Relaxed structures: LuIr

One point defect at a time was put into LuIr: Lu vacancy; Ir vacancy. The perfect cell has 32 atoms. Its lattice was held, and the atoms relaxed.

LuIr (Pm-3m), relaxed in r2SCAN (VASP):
{"group": "Pm-3m", "cell": {"a": 3.342}, "sites": [["Ir", "1a", 0, 0, 0], ["Lu", "1b", 0.5, 0.5, 0.5]]}

A neutral Lu vacancy in LuIr (Pm-3m), 32-atom cell, relaxed in r2SCAN (VASP):
{"group": "Fm-3m", "cell": {"a": 13.369}, "sites": [["Ir", "32f", 0.124, 0.124, 0.124], ["Ir", "32f", 0.1266, 0.1266, 0.3734], ["Lu", "4a", 0, 0, 0], ["Lu", "8c", 0.25, 0.25, 0.25], ["Lu", "24d", 0, 0.25, 0.25], ["Lu", "24e", 0, 0, 0.2584]]}

A neutral Lu vacancy in LuIr (Pm-3m), 32-atom cell, relaxed in PBEsol (VASP):
{"group": "Fm-3m", "cell": {"a": 13.262}, "sites": [["Ir", "32f", 0.124, 0.124, 0.124], ["Ir", "32f", 0.1263, 0.1263, 0.3737], ["Lu", "4a", 0, 0, 0], ["Lu", "8c", 0.25, 0.25, 0.25], ["Lu", "24d", 0, 0.25, 0.25], ["Lu", "24e", 0, 0, 0.2581]]}

A neutral Ir vacancy in LuIr (Pm-3m), 32-atom cell, relaxed in r2SCAN (VASP):
{"group": "Fm-3m", "cell": {"a": 13.369}, "sites": [["Ir", "4b", 0, 0, 0.5], ["Ir", "8c", 0.25, 0.25, 0.25], ["Ir", "24d", 0, 0.25, 0.25], ["Ir", "24e", 0, 0, 0.25], ["Lu", "32f", 0.1237, 0.1237, 0.1237], ["Lu", "32f", 0.1249, 0.1249, 0.3751]]}

A neutral Ir vacancy in LuIr (Pm-3m), 32-atom cell, relaxed in PBEsol (VASP):
{"group": "Fm-3m", "cell": {"a": 13.262}, "sites": [["Ir", "4b", 0, 0, 0.5], ["Ir", "8c", 0.25, 0.25, 0.25], ["Ir", "24d", 0, 0.25, 0.25], ["Ir", "24e", 0, 0, 0.2505], ["Lu", "32f", 0.1237, 0.1237, 0.1237], ["Lu", "32f", 0.125, 0.125, 0.375]]}
